Relaxed structures: PtNiCuAl2

In PtNiCuAl2, a fraction x of the Ni atoms was replaced by Co. Every composition used one cell of 10 atoms with 2 of these sites, and the atoms and the lattice relaxed.

PtNiCuAl2 (Cm), relaxed in r2SCAN (our DFT code):
{"group": "Cm", "cell": {"a": 7.034, "b": 4.058, "c": 5.034, "beta": 90.02}, "sites": [["Al", "2a", 0.1665, 0.5, 0.3598], ["Al", "2a", 0.3336, 0, 0.6685], ["Cu", "2a", 0, 0, 0.9507], ["Ni", "2a", 0.1668, 0.5, 0.8462], ["Pt", "2a", 0.3332, 0, 0.1748]]}

PtNiCuAl2 (Cm), relaxed in PBEsol (our DFT code):
{"group": "Cm", "cell": {"a": 7.02, "b": 4.049, "c": 5.021, "beta": 90.02}, "sites": [["Al", "2a", 0.1664, 0.5, 0.3595], ["Al", "2a", 0.3336, 0, 0.6683], ["Cu", "2a", 0, 0, 0.951], ["Ni", "2a", 0.1668, 0.5, 0.8481], ["Pt", "2a", 0.3332, 0, 0.1732]]}

PtNiCuAl2 (Cm), relaxed in r2SCAN+rVV10 (our DFT code):
{"group": "Cm", "cell": {"a": 7.012, "b": 4.045, "c": 5.025, "beta": 90.02}, "sites": [["Al", "2a", 0.1665, 0.5, 0.3603], ["Al", "2a", 0.3335, 0, 0.6681], ["Cu", "2a", 0, 0, 0.9505], ["Ni", "2a", 0.1668, 0.5, 0.8469], ["Pt", "2a", 0.3332, 0, 0.1742]]}

PtNiCuAl2 (Cm), relaxed in HSE06 (our DFT code):
{"group": "Cm", "cell": {"a": 7.062, "b": 4.082, "c": 5.026, "beta": 90.06}, "sites": [["Al", "2a", 0.1667, 0.5, 0.6439], ["Al", "2a", 0.3334, 0, 0.3295], ["Cu", "2a", 0.5, 0.5, 0.046], ["Ni", "2a", 0.1666, 0.5, 0.1574], ["Pt", "2a", 0.3333, 0, 0.8232]]}

PtNiCuAl2 (Cm), relaxed in HISS+SOC (our DFT code):
{"group": "Cm", "cell": {"a": 7.056, "b": 4.075, "c": 4.991, "beta": 90.04}, "sites": [["Al", "2a", 0.1666, 0.5, 0.6452], ["Al", "2a", 0.3335, 0, 0.3293], ["Cu", "2a", 0.5, 0.5, 0.0453], ["Ni", "2a", 0.1667, 0.5, 0.1562], ["Pt", "2a", 0.3333, 0, 0.8239]]}

PtNiCuAl2 (Cm), relaxed in WC (SIESTA):
{"group": "Cm", "cell": {"a": 7.041, "b": 4.067, "c": 5.027, "beta": 90.02}, "sites": [["Al", "2a", 0.1667, 0.5, 0.6416], ["Al", "2a", 0.3334, 0, 0.331], ["Cu", "2a", 0.5, 0.5, 0.0482], ["Ni", "2a", 0.1666, 0.5, 0.1518], ["Pt", "2a", 0.3333, 0, 0.8274]]}

Pt2CoNiCu2Al4 (Cm), relaxed in PBEsol (our DFT code):
{"group": "Cm", "cell": {"a": 12.222, "b": 4.047, "c": 7.016, "beta": 125.02}, "sites": [["Al", "2a", 0.1664, 0, 0.5045], ["Al", "2a", 0.1666, 0.5, 0.9956], ["Al", "2a", 0.3173, 0, 0.984], ["Al", "2a", 0.3198, 0.5, 0.4859], ["Co", "2a", 0.0728, 0, 0.7405], ["Cu", "2a", 0.0256, 0, 0.0262], ["Cu", "2a", 0.0264, 0.5, 0.5259], ["Ni", "2a", 0.0757, 0.5, 0.2418], ["Pt", "2a", 0.4144, 0, 0.7473], ["Pt", "2a", 0.4149, 0.5, 0.2483]]}

Pt2CoNiCu2Al4 (Cm), relaxed in r2SCAN+rVV10 (our DFT code):
{"group": "Cm", "cell": {"a": 12.222, "b": 4.043, "c": 7.008, "beta": 124.97}, "sites": [["Al", "2a", 0.1807, 0, 0.5145], ["Al", "2a", 0.1833, 0.5, 0.0165], ["Al", "2a", 0.3333, 0, 0.0044], ["Al", "2a", 0.3335, 0.5, 0.4955], ["Co", "2a", 0.4269, 0.5, 0.2593], ["Cu", "2a", 0.4731, 0, 0.4737], ["Cu", "2a", 0.4738, 0.5, 0.9731], ["Ni", "2a", 0.4237, 0, 0.7576], ["Pt", "2a", 0.0856, 0, 0.7522], ["Pt", "2a", 0.086, 0.5, 0.2531]]}

Pt2CoNiCu2Al4 (Cm), relaxed in HSE06 (our DFT code):
{"group": "Cm", "cell": {"a": 12.239, "b": 4.07, "c": 7.064, "beta": 125.2}, "sites": [["Al", "2a", 0.1649, 0.5, 0.9901], ["Al", "2a", 0.1649, 0, 0.5069], ["Al", "2a", 0.3177, 0, 0.9844], ["Al", "2a", 0.3224, 0.5, 0.4882], ["Co", "2a", 0.0751, 0, 0.7435], ["Cu", "2a", 0.0256, 0, 0.0265], ["Cu", "2a", 0.0256, 0.5, 0.5246], ["Ni", "2a", 0.0788, 0.5, 0.2447], ["Pt", "2a", 0.4123, 0, 0.7452], ["Pt", "2a", 0.4128, 0.5, 0.2458]]}

Pt2CoNiCu2Al4 (Cm), relaxed in HISS+SOC (our DFT code) (doubtful: the cells may be in different spin or electronic states, so their differences needn't come from the stated change):
{"group": "Cm", "cell": {"a": 12.291, "b": 4.093, "c": 7.102, "beta": 125.18}, "sites": [["Al", "2a", 0.1657, 0, 0.8436], ["Al", "2a", 0.1667, 0.5, 0.3244], ["Al", "2a", 0.3186, 0.5, 0.1487], ["Al", "2a", 0.3287, 0, 0.6647], ["Co", "2a", 0.0728, 0, 0.4048], ["Cu", "2a", 0.0164, 0, 0.0129], ["Cu", "2a", 0.0267, 0.5, 0.5295], ["Ni", "2a", 0.0782, 0.5, 0.9127], ["Pt", "2a", 0.4125, 0.5, 0.5753], ["Pt", "2a", 0.4138, 0, 0.0833]]}

Pt2CoNiCu2Al4 (Cm), relaxed in WC (SIESTA):
{"group": "Cm", "cell": {"a": 12.252, "b": 4.062, "c": 7.041, "beta": 125.06}, "sites": [["Al", "2a", 0.1798, 0, 0.5136], ["Al", "2a", 0.1819, 0.5, 0.0152], ["Al", "2a", 0.3337, 0, 0.0043], ["Al", "2a", 0.3339, 0.5, 0.4962], ["Co", "2a", 0.4268, 0.5, 0.2591], ["Cu", "2a", 0.4745, 0, 0.4751], ["Cu", "2a", 0.475, 0.5, 0.9744], ["Ni", "2a", 0.4243, 0, 0.7582], ["Pt", "2a", 0.0849, 0, 0.7515], ["Pt", "2a", 0.0853, 0.5, 0.2524]]}

PtCoCuAl2 (Cm), relaxed in r2SCAN (our DFT code):
{"group": "Cm", "cell": {"a": 7.021, "b": 4.055, "c": 5.001, "beta": 90.04}, "sites": [["Al", "2a", 0.1667, 0.5, 0.6335], ["Al", "2a", 0.3333, 0, 0.334], ["Co", "2a", 0.1666, 0.5, 0.1471], ["Cu", "2a", 0, 0, 0.0551], ["Pt", "2a", 0.3334, 0, 0.8303]]}

PtCoCuAl2 (Cm), relaxed in PBEsol (our DFT code):
{"group": "Cm", "cell": {"a": 7.007, "b": 4.047, "c": 4.988, "beta": 90.03}, "sites": [["Al", "2a", 0.1667, 0.5, 0.6343], ["Al", "2a", 0.3333, 0, 0.3343], ["Co", "2a", 0.1666, 0.5, 0.1456], ["Cu", "2a", 0, 0, 0.0539], ["Pt", "2a", 0.3334, 0, 0.8319]]}

PtCoCuAl2 (Cm), relaxed in r2SCAN+rVV10 (our DFT code):
{"group": "Cm", "cell": {"a": 6.999, "b": 4.042, "c": 4.992, "beta": 90.03}, "sites": [["Al", "2a", 0.1667, 0.5, 0.633], ["Al", "2a", 0.3333, 0, 0.3345], ["Co", "2a", 0.1666, 0.5, 0.1464], ["Cu", "2a", 0, 0, 0.0553], ["Pt", "2a", 0.3334, 0, 0.8308]]}

PtCoCuAl2 (Cm), relaxed in HSE06 (our DFT code):
{"group": "Cm", "cell": {"a": 7.038, "b": 4.067, "c": 4.98, "beta": 90.07}, "sites": [["Al", "2a", 0.1667, 0.5, 0.6367], ["Al", "2a", 0.3333, 0, 0.3306], ["Co", "2a", 0.1667, 0.5, 0.1519], ["Cu", "2a", 0, 0, 0.0532], ["Pt", "2a", 0.3333, 0, 0.8276]]}
